Computed properties of Sn3CaNb2O9 (P-3m1)

This crystal was modelled from Ba3SrNb2O9 (P-3m1) by replacing Sr by Ca, then replacing Ba by Sn.

Method
The geometry is from PBE (GPAW, 800 eV cutoff) under symmetry constraints. Single-point runs followed with the hybrid HSE06 (VASP) and r2SCAN+rVV10 (VASP). Values from the machine-learned potential SevenNet-0 follow a separate relaxation.

Computing times, on virtual CPUs of a shared server
Method | k-points | One run
PBE (GPAW) | 6×6×4 | 3.5 min on 8 CPUs
r2SCAN+rVV10 (VASP) | 6×6×4 | not given
HSE06 (VASP) | 3×3×2 | not given
SevenNet-0 | n/a | under 1 s on 1 CPU
One run is the wall time to compute the 15-atom cell from scratch, at fixed geometry with those k-points, plus any analysis of its bands, orbitals and charges, which differs between methods.

An atom moved by 0.8 Å as the cell relaxed, so its bonds may not be those that it was built with. A machine-learned potential finds that this structure, once disturbed, distorts and gains at least 112 meV per atom. The HSE06 k-mesh misses a band edge, which was reached by a step of 0.61 eV along the PBE bands.

Structure
data_Sn3CaNb2O9
_symmetry_space_group_name_H-M 'P-3m1'
_symmetry_Int_Tables_number 164
_cell_length_a 5.837
_cell_length_b 5.837
_cell_length_c 7.757
_cell_angle_alpha 90
_cell_angle_beta 90
_cell_angle_gamma 120
loop_
_atom_site_label
_atom_site_fract_x
_atom_site_fract_y
_atom_site_fract_z
O1 0.1677 0.3354 0.2947
O2 0 0.5 0
Ca1 0 0 0.5
Nb1 0.3333 0.6667 0.1982
Sn1 0 0 0
Sn2 0.6667 0.3333 0.2151

Ca has 6 O at 2.33 Å; Nb has 6 O at 1.83 to 2.28 Å.

Stability
At 0 K, SevenNet-0 finds it unstable, with imaginary vibration at the zone centre (down to 156i cm⁻¹).

Properties
Property | Method and value
Band gap (eV) | PBE gives 2.12, HSE06 gives 3.04, r2SCAN+rVV10 gives 2.42
Formation energy (eV/atom) | PBE gives −2.055, SevenNet-0 gives −2.019
Volume per atom (Å³) | PBE gives 15.26, SevenNet-0 gives 15.65

In PBE the gap is direct; the valence edge is mainly O p and Sn s; the conduction edge is mainly Sn p and Nb d.